Relaxed structures: Sr4PdZn3

One point defect at a time was put into Sr4PdZn3: Zn vacancy (site 3 of 3); Sr vacancy (next to 2 Pd and 4 Zn); Zn interstitial. The perfect cell has 32 atoms. Its lattice was held, and the atoms relaxed.

Sr4PdZn3 (Pmm2), relaxed in r2SCAN:
{"group": "Pmm2", "cell": {"a": 4.53, "b": 4.55, "c": 11.757}, "sites": [["Pd", "1b", 0, 0.5, 0.7058], ["Sr", "1a", 0, 0, 0.2941], ["Sr", "1b", 0, 0.5, 0.0004], ["Sr", "1c", 0.5, 0, 0.7917], ["Sr", "1d", 0.5, 0.5, 0.518], ["Zn", "1a", 0, 0, 0.5984], ["Zn", "1c", 0.5, 0, 0.093], ["Zn", "1d", 0.5, 0.5, 0.2044]]}

Sr4PdZn3 (Pmm2), relaxed in PBEsol:
{"group": "Pmm2", "cell": {"a": 4.433, "b": 4.489, "c": 11.663}, "sites": [["Pd", "1a", 0, 0, 0.7077], ["Sr", "1a", 0, 0, 0.9993], ["Sr", "1b", 0, 0.5, 0.295], ["Sr", "1c", 0.5, 0, 0.5178], ["Sr", "1d", 0.5, 0.5, 0.7913], ["Zn", "1b", 0, 0.5, 0.5966], ["Zn", "1c", 0.5, 0, 0.2063], ["Zn", "1d", 0.5, 0.5, 0.0918]]}

A neutral Zn vacancy (site 3 of 3) in Sr4PdZn3 (Pmm2), 32-atom cell, relaxed in r2SCAN:
{"group": "Fmm2", "cell": {"a": 9.099, "b": 18.122, "c": 23.514}, "sites": [["Pd", "16e", 0.2498, 0.1247, 0.5217], ["Sr", "4a", 0, 0, 0.4817], ["Sr", "4a", 0, 0, 0.9792], ["Sr", "8b", 0.25, 0.25, 0.1165], ["Sr", "8c", 0, 0.1208, 0.2303], ["Sr", "8c", 0, 0.1284, 0.7273], ["Sr", "8c", 0, 0.2497, 0.4792], ["Sr", "8d", 0.2497, 0, 0.6164], ["Sr", "16e", 0.2485, 0.1252, 0.874], ["Zn", "4a", 0, 0, 0.8309], ["Zn", "8b", 0.25, 0.25, 0.273], ["Zn", "8c", 0, 0.125, 0.0761], ["Zn", "8c", 0, 0.1262, 0.5762], ["Zn", "8c", 0, 0.2488, 0.3289], ["Zn", "8d", 0.2354, 0, 0.7685]]}

A neutral Zn vacancy (site 3 of 3) in Sr4PdZn3 (Pmm2), 32-atom cell, relaxed in PBEsol:
{"group": "Fmm2", "cell": {"a": 8.978, "b": 17.731, "c": 23.326}, "sites": [["Pd", "16e", 0.2497, 0.1246, 0.5206], ["Sr", "4a", 0, 0, 0.4816], ["Sr", "4a", 0, 0, 0.9791], ["Sr", "8b", 0.25, 0.25, 0.1167], ["Sr", "8c", 0, 0.122, 0.2295], ["Sr", "8c", 0, 0.1273, 0.7272], ["Sr", "8c", 0, 0.2498, 0.9793], ["Sr", "8d", 0.2498, 0, 0.6163], ["Sr", "16e", 0.2499, 0.1253, 0.8745], ["Zn", "4a", 0, 0, 0.8316], ["Zn", "8b", 0.25, 0.25, 0.2719], ["Zn", "8c", 0, 0.125, 0.0768], ["Zn", "8c", 0, 0.1261, 0.577], ["Zn", "8c", 0, 0.2498, 0.3294], ["Zn", "8d", 0.2402, 0, 0.7691]]}

A neutral Sr vacancy (next to 2 Pd and 4 Zn) in Sr4PdZn3 (Pmm2), 32-atom cell, relaxed in r2SCAN:
{"group": "Fmm2", "cell": {"a": 9.099, "b": 18.122, "c": 23.514}, "sites": [["Pd", "8c", 0, 0.1227, 0.2737], ["Pd", "8c", 0, 0.1325, 0.769], ["Sr", "4a", 0, 0, 0.3654], ["Sr", "8b", 0.25, 0.25, 0.2285], ["Sr", "8c", 0, 0.1253, 0.6233], ["Sr", "8c", 0, 0.1257, 0.1275], ["Sr", "8c", 0, 0.2458, 0.3661], ["Sr", "8d", 0.2361, 0, 0.7336], ["Sr", "16e", 0.2421, 0.122, 0.9758], ["Zn", "4a", 0, 0, 0.0339], ["Zn", "4a", 0, 0, 0.5198], ["Zn", "8b", 0.25, 0.25, 0.0748], ["Zn", "8c", 0, 0.2495, 0.5215], ["Zn", "8d", 0.2457, 0, 0.5799], ["Zn", "16e", 0.2435, 0.1274, 0.826]]}

A neutral Sr vacancy (next to 2 Pd and 4 Zn) in Sr4PdZn3 (Pmm2), 32-atom cell, relaxed in PBEsol:
{"group": "Fmm2", "cell": {"a": 8.978, "b": 17.731, "c": 23.326}, "sites": [["Pd", "8c", 0, 0.1223, 0.273], ["Pd", "8c", 0, 0.1324, 0.7679], ["Sr", "4a", 0, 0, 0.3658], ["Sr", "8b", 0.25, 0.25, 0.2291], ["Sr", "8c", 0, 0.1258, 0.1277], ["Sr", "8c", 0, 0.1259, 0.6241], ["Sr", "8c", 0, 0.2455, 0.3661], ["Sr", "8d", 0.2374, 0, 0.7328], ["Sr", "16e", 0.2417, 0.122, 0.9756], ["Zn", "4a", 0, 0, 0.0321], ["Zn", "4a", 0, 0, 0.5196], ["Zn", "8b", 0.25, 0.25, 0.0757], ["Zn", "8c", 0, 0.2491, 0.5203], ["Zn", "8d", 0.2454, 0, 0.5806], ["Zn", "16e", 0.2419, 0.1262, 0.827]]}

A neutral Zn interstitial in Sr4PdZn3 (Pmm2), 32-atom cell, relaxed in r2SCAN:
{"group": "Fmm2", "cell": {"a": 9.099, "b": 18.122, "c": 23.514}, "sites": [["Pd", "16e", 0.2497, 0.1235, 0.5197], ["Sr", "4a", 0, 0, 0.4796], ["Sr", "4a", 0, 0, 0.9763], ["Sr", "8b", 0.25, 0.25, 0.1082], ["Sr", "8c", 0, 0.1232, 0.7274], ["Sr", "8c", 0, 0.1576, 0.2208], ["Sr", "8c", 0, 0.2484, 0.976], ["Sr", "8d", 0.2417, 0, 0.1169], ["Sr", "16e", 0.2456, 0.1226, 0.3739], ["Zn", "4a", 0, 0, 0.2212], ["Zn", "4a", 0, 0, 0.3306], ["Zn", "4a", 0, 0, 0.8256], ["Zn", "8b", 0.25, 0.25, 0.2781], ["Zn", "8c", 0, 0.1241, 0.5745], ["Zn", "8c", 0, 0.1274, 0.0725], ["Zn", "8c", 0, 0.2433, 0.8322], ["Zn", "8d", 0.245, 0, 0.2692]]}

A neutral Zn interstitial in Sr4PdZn3 (Pmm2), 32-atom cell, relaxed in PBEsol:
{"group": "Fmm2", "cell": {"a": 8.978, "b": 17.731, "c": 23.326}, "sites": [["Pd", "16e", 0.25, 0.1237, 0.0188], ["Sr", "4a", 0, 0, 0.4788], ["Sr", "4a", 0, 0, 0.9771], ["Sr", "8b", 0.25, 0.25, 0.1095], ["Sr", "8c", 0, 0.1234, 0.727], ["Sr", "8c", 0, 0.1578, 0.2221], ["Sr", "8c", 0, 0.248, 0.9769], ["Sr", "8d", 0.2457, 0, 0.1158], ["Sr", "16e", 0.2457, 0.1222, 0.3747], ["Zn", "4a", 0, 0, 0.2146], ["Zn", "4a", 0, 0, 0.3278], ["Zn", "4a", 0, 0, 0.8257], ["Zn", "8b", 0.25, 0.25, 0.2783], ["Zn", "8c", 0, 0.1243, 0.5749], ["Zn", "8c", 0, 0.1266, 0.0748], ["Zn", "8c", 0, 0.2433, 0.8334], ["Zn", "8d", 0.2448, 0, 0.2678]]}
